Crystal record: SrNiRuGe2 (I-4m2)

The starting structure is a calculated one from the Open Quantum Materials Database.

How was it computed?
The geometry is from r2SCAN (our DFT code, 500 eV cutoff) under symmetry constraints. Values from the hybrid HSE06 (our DFT code) follow a separate relaxation.

Computing times, on virtual CPUs of a shared AMD EPYC server
Method | k-points | One run
r2SCAN (our DFT code) | 9×9×9 | 58 s on 1 CPU
r2SCAN+rVV10 (our DFT code) | 9×9×9 | 40 s on 1 CPU
HSE06 (our DFT code) | 7×7×7 | 56 s on 4 CPUs
HISS (our DFT code) | 7×7×7 | 56 s on 4 CPUs
PBEsol+DMFT (w2dynamics) | 10×10×10 | not given
One run is the wall time to compute the 5-atom cell from scratch, at fixed geometry with those k-points, plus any analysis of its bands, orbitals and charges, which differs between methods. DMFT's k-points and times are for primitive cells, which can have fewer atoms, and one run covers its bands and all the iterations of its loop.

The properties listed below are for a state with no moment on Ni. The plasma energy is the unscreened one, from the bands' slopes on the Fermi surface, which was sampled on a fine grid of its own, and not on the k-mesh. It is not the plasmon's energy, which is shifted by transitions between bands. Among metals that have been measured, Drude fits to optical data mostly come within 10% of such values for simple and noble metals. They are up to about 40% lower for transition metals and their compounds, and lower still for strongly correlated ones. The mean over directions is a root mean square. The resistivity is only the part that phonons cause in a perfect, ordered crystal, by the Boltzmann equation with harmonic phonons and no thermal expansion. In tests, half of 74 compounds measured 1.1 to 2 times r2SCAN's value, or 1.2 to 2.1 times PBEsol's, in part from their defects. A quarter measured more, carbides often several times as much, and a few about a third less than was computed. The mean over directions is the inverse of the mean conductivity, and is near a polycrystal's value. HSE06 tends to make a metal's bands too wide and its moments too large, so a GGA is often nearer to measurement.

What does the calculation predict?
Property | r2SCAN | HSE06
Formation energy (eV/atom) | −0.543 | −0.556
Volume per atom (Å³) | 18.57 | 18.38
Resistivity from phonons at 300 K (mean over directions), in μΩ cm | 19.8 | n/a
Drude plasma energy (mean over directions), in eV | 3.70 | n/a

It has no band gap in r2SCAN. It has none in HSE06 or HISS either. GAM in the program VASP disagrees on the formation energy, giving −0.214 eV/atom. Dynamical mean-field theory (PBEsol+DMFT in w2dynamics; U = 8.5 eV and J = 0.93 eV on Ni d; U = 4.7 eV and J = 0.62 eV on Ru d) describes the paramagnet at 600 K. Such results depend on U and J. The paramagnet is a Fermi liquid. It has a mass enhancement of 1.1 and no large unscreened d moment.

What is known of its stability?
At 0 K, r2SCAN finds no imaginary vibration in a supercell of 320 atoms.

Where are the atoms?
The crystal is tetragonal (I-4m2). Its primitive cell in POSCAR format:
SrNiRuGe2
1.0
0 -4.0779 0
-4.0779 0 0
2.039 -2.039 -5.5831
Ni Ge Sr Ru
1 2 1 1
Direct
0.25 0.25 0.5
0.3634 0.6366 0.2733
0.6366 0.3634 0.7267
0 0 0
0.75 0.75 0.5